Relaxed structures: CaMgAuIn

Films of CaMgAuIn were cut with (010) or (110) faces. Each has the bulk's composition, and bare surfaces. Indices refer to the conventional cell of the ordered crystal (Cmc21). The in-plane lattice was held at the bulk's, and all atoms relaxed.

The (110) surface of CaMgAuIn (Cmc21), 8.2 Å film, relaxed in r2SCAN (VASP):
16
Lattice="7.9744 0 0 0 5.6994 0 0 0 20.0671" pbc="T T F"
In 5.468 5.072 6.481
Mg 2.461 5.008 6.667
Au 7.93 4.233 7.204
Ca 4.101 2.308 7.736
Ca 7.921 1.337 8.129
Au 3.968 5.294 8.962
In 1.589 3.888 9.481
Mg 6.39 4.188 9.474
Mg 2.403 1.111 10.593
In 5.576 1.411 10.586
Au 7.955 0.005 11.106
Ca 3.934 3.962 11.938
Ca 0.114 2.992 12.331
Au 3.943 1.066 12.863
Mg 6.448 0.291 13.4
In 1.481 0.227 13.586

The (110) surface of CaMgAuIn (Cmc21), 8.2 Å film, relaxed in PBEsol (VASP):
16
Lattice="7.93 0 0 0 5.6527 0 0 0 20.0671" pbc="T T F"
In 5.453 5.06 6.51
Mg 2.438 4.985 6.662
Au 7.888 4.17 7.216
Ca 4.068 2.3 7.755
Ca 7.878 1.305 8.159
Au 3.946 5.246 8.961
In 1.576 3.861 9.492
Mg 6.358 4.127 9.484
Mg 2.393 1.128 10.583
In 5.541 1.394 10.575
Au 7.911 0.009 11.106
Ca 3.913 3.951 11.908
Ca 0.103 2.955 12.312
Au 3.923 1.086 12.851
Mg 6.403 0.27 13.405
In 1.488 0.196 13.557
